Crystal record: Hf4RhPd (P4/mmm)

Hf4RhPd was modelled from Hf4RhAu (P4/mmm) by replacing Au by Pd.

How was it computed?
We optimised the atoms and lattice with plane-wave r2SCAN, keeping the symmetry. For comparison we relaxed it with the hybrid HSE06.

Computing times, on virtual CPUs of a shared AMD EPYC server
Method | k-points | One run
r2SCAN | 11×11×4 | 57 s on 1 CPU
r2SCAN+SOC | 11×11×4 | 86 s on 2 CPUs
HSE06 | 9×9×3 | 34 s on 6 CPUs
One run is the wall time to compute the 6-atom cell from scratch, at fixed geometry with those k-points, plus any analysis of its bands, orbitals and charges, which differs between methods.

The plasma energy is the unscreened one, from the bands' slopes on the Fermi surface, which was sampled on a fine grid of its own, and not on the k-mesh. It is not the plasmon's energy, which is shifted by transitions between bands. Among metals that have been measured, Drude fits to optical data mostly come within 10% of such values for simple and noble metals. They are up to about 40% lower for transition metals and their compounds, and lower still for strongly correlated ones. The mean over directions is a root mean square. Spin-orbit coupling can matter with Hf: in tests on metals with 5d elements, it lowered the plasma energy by 5% typically and 17% at most. The resistivity is only the part that phonons cause in a perfect, ordered crystal, by the Boltzmann equation with harmonic phonons and no thermal expansion. In tests, half of 74 compounds measured 1.1 to 2 times r2SCAN's value, or 1.2 to 2.1 times PBEsol's, in part from their defects. A quarter measured more, carbides often several times as much, and a few about a third less than was computed. Spin-orbit coupling is left out, and can matter with Hf: in tests with Ta, W, Re, Ir and Pt, leaving it out put the resistivity 4 to 36% low. The mean over directions is the inverse of the mean conductivity, and is near a polycrystal's value. HSE06 tends to make a metal's bands too wide and its moments too large, so a GGA is often nearer to measurement.

Where are the atoms?
The crystal is tetragonal (P4/mmm). Its primitive cell in extended XYZ format, in Å:
6
Lattice="3.2501 0 0 0 3.2501 0 0 0 10.7619" pbc="T T T"
Rh 0 0 0
Hf 0 0 3.656
Hf 0 0 7.106
Hf 1.625 1.625 1.648
Hf 1.625 1.625 9.114
Pd 1.625 1.625 5.381

What does the calculation predict?
Property | Method and value
Formation energy (eV/atom) | r2SCAN gives −0.575, HSE06 gives −0.643
Volume per atom (Å³) | r2SCAN gives 18.95, HSE06 gives 19.11
Resistivity from phonons at 300 K (mean over directions), in μΩ cm | r2SCAN gives 28.4
Drude plasma energy (mean over directions), in eV | r2SCAN gives 4.37

It has no band gap in r2SCAN. It has none in HSE06 either.

What is known of its stability?
At 0 K, r2SCAN finds no imaginary vibration in a supercell of 192 atoms.